Relaxed structures: NbN

In NbN, one Nb atom in 18 was replaced by Zr, Ta or W. All runs used one cell of 36 atoms, in which the atoms and the lattice relaxed.

Zr substituting for Nb in NbN (P-6m2), 1 in 18, relaxed in r2SCAN:
{"group": "R3m", "cell": {"a": 8.886, "c": 17.266}, "sites": [["N", "9b", 0.108, 0.554, 0.9463], ["N", "9b", 0.108, 0.554, 0.7759], ["N", "9b", 0.1109, 0.5555, 0.1111], ["N", "9b", 0.1109, 0.2218, 0.7778], ["N", "9b", 0.1109, 0.2219, 0.6113], ["N", "9b", 0.111, 0.5555, 0.611], ["Nb", "3a", 0, 0, 0.0272], ["Nb", "3a", 0, 0, 0.3616], ["Nb", "3a", 0, 0, 0.5279], ["Nb", "3a", 0, 0, 0.6945], ["Nb", "3a", 0, 0, 0.861], ["Nb", "18c", 0.0001, 0.3338, 0.0278], ["Nb", "18c", 0.0015, 0.3334, 0.5278], ["Zr", "3a", 0, 0, 0.1944]]}

Ta substituting for Nb in NbN (P-6m2), 1 in 18, relaxed in r2SCAN:
{"group": "R3m", "cell": {"a": 8.856, "c": 17.262}, "sites": [["N", "9b", 0.1102, 0.2204, 0.1115], ["N", "9b", 0.1102, 0.2204, 0.2774], ["N", "9b", 0.1111, 0.2221, 0.6112], ["N", "9b", 0.1111, 0.2222, 0.9445], ["N", "9b", 0.1111, 0.2222, 0.4445], ["N", "9b", 0.1111, 0.2222, 0.7777], ["Nb", "3a", 0, 0, 0.0275], ["Nb", "3a", 0, 0, 0.3614], ["Nb", "3a", 0, 0, 0.5279], ["Nb", "3a", 0, 0, 0.6944], ["Nb", "3a", 0, 0, 0.861], ["Nb", "18c", 0, 0.3334, 0.6944], ["Nb", "18c", 0.0001, 0.333, 0.8611], ["Ta", "3a", 0, 0, 0.1945]]}

Ta substituting for Nb in NbN (P-6m2), 1 in 18, relaxed in PBEsol:
{"group": "R3m", "cell": {"a": 8.803, "c": 17.145}, "sites": [["N", "9b", 0.1104, 0.2207, 0.778], ["N", "9b", 0.1104, 0.2208, 0.9442], ["N", "9b", 0.1111, 0.2221, 0.2778], ["N", "9b", 0.1111, 0.2222, 0.1111], ["N", "9b", 0.1111, 0.2222, 0.6111], ["N", "9b", 0.1111, 0.2222, 0.4444], ["Nb", "3a", 0, 0, 0.0281], ["Nb", "3a", 0, 0, 0.1945], ["Nb", "3a", 0, 0, 0.3611], ["Nb", "3a", 0, 0, 0.5277], ["Nb", "3a", 0, 0, 0.6942], ["Nb", "18c", 0, 0.3334, 0.3611], ["Nb", "18c", 0.0003, 0.3336, 0.1944], ["Ta", "3a", 0, 0, 0.8611]]}

W substituting for Nb in NbN (P-6m2), 1 in 18, relaxed in r2SCAN:
{"group": "R3m", "cell": {"a": 8.843, "c": 17.243}, "sites": [["N", "9b", 0.1095, 0.2189, 0.1126], ["N", "9b", 0.1095, 0.2189, 0.2764], ["N", "9b", 0.1104, 0.5552, 0.2775], ["N", "9b", 0.1108, 0.5554, 0.1112], ["N", "9b", 0.111, 0.2219, 0.9445], ["N", "9b", 0.111, 0.5555, 0.4444], ["Nb", "3a", 0, 0, 0.0278], ["Nb", "3a", 0, 0, 0.3612], ["Nb", "3a", 0, 0, 0.5278], ["Nb", "3a", 0, 0, 0.6943], ["Nb", "3a", 0, 0, 0.861], ["Nb", "18c", 0.0004, 0.3336, 0.6945], ["Nb", "18c", 0.0009, 0.3341, 0.8611], ["W", "3a", 0, 0, 0.1945]]}

W substituting for Nb in NbN (P-6m2), 1 in 18, relaxed in PBEsol:
{"group": "R3m", "cell": {"a": 8.791, "c": 17.128}, "sites": [["N", "9b", 0.1095, 0.219, 0.1124], ["N", "9b", 0.1095, 0.219, 0.2765], ["N", "9b", 0.1104, 0.5552, 0.2775], ["N", "9b", 0.1107, 0.5554, 0.1113], ["N", "9b", 0.1109, 0.2219, 0.9445], ["N", "9b", 0.1111, 0.5555, 0.4444], ["Nb", "3a", 0, 0, 0.0277], ["Nb", "3a", 0, 0, 0.3613], ["Nb", "3a", 0, 0, 0.5278], ["Nb", "3a", 0, 0, 0.6943], ["Nb", "3a", 0, 0, 0.861], ["Nb", "18c", 0.0004, 0.3336, 0.6945], ["Nb", "18c", 0.0009, 0.334, 0.8611], ["W", "3a", 0, 0, 0.1945]]}
